LaRhSn3 (I4mm)

This crystal was derived from LaRhSi3 (I4mm) by replacing Si by Sn.

How was it computed?
VASP relaxed the cell in r2SCAN, with PBE PAW potentials (Rh_pv, Sn_d, La), a 500 eV cutoff, Gaussian smearing of 0.1 eV. A copy was also relaxed with PBEsol (GPAW) and the machine-learned potential PET-OMat-S.

Computing times, on virtual CPUs of a shared Intel Xeon server
Method | k-points | One run
r2SCAN (VASP) | 9×9×9 | not given
r2SCAN (GPAW) | 9×9×9 | 3.6 min on 8 CPUs
PBEsol (GPAW) | 9×9×9 | 2.1 min on 4 CPUs
rSCAN (VASP) | 9×9×9 | not given
PET-OMat-S | n/a | under 1 s on 1 CPU
One run is the wall time to compute the 5-atom cell from scratch, at fixed geometry with those k-points, plus any analysis of its bands, orbitals and charges, which differs between methods.

The density of states is a broadened average over interpolated bands, and can be 20% or more from the value at the Fermi level itself.

Where are the atoms?
Tetragonal, I4mm (No. 107), with a = 4.785 Å, c = 10.971 Å
Sn 2a (0, 0, 0.5705), 4b (0, 1/2, 0.2460)
Rh 2a (0, 0, 0.3394)
La 2a (0, 0, 0.0081)

What is known of its stability?
At 0 K, PET-OMat-S finds no imaginary vibration in a supercell of 40 atoms.

What does the calculation predict?
Method | Formation energy (eV/atom) | Volume per atom (Å³) | Bulk modulus (GPa) | Density of states at E_F (states/eV per atom)
r2SCAN | −0.703 | 25.12 | n/a | 0.34
PBEsol | −0.701 | 24.44 | n/a | 0.37
PET-OMat-S | −0.656 | 25.61 | 74 | n/a

It has no band gap in r2SCAN, and the states at the Fermi level are mainly Sn p and Rh d.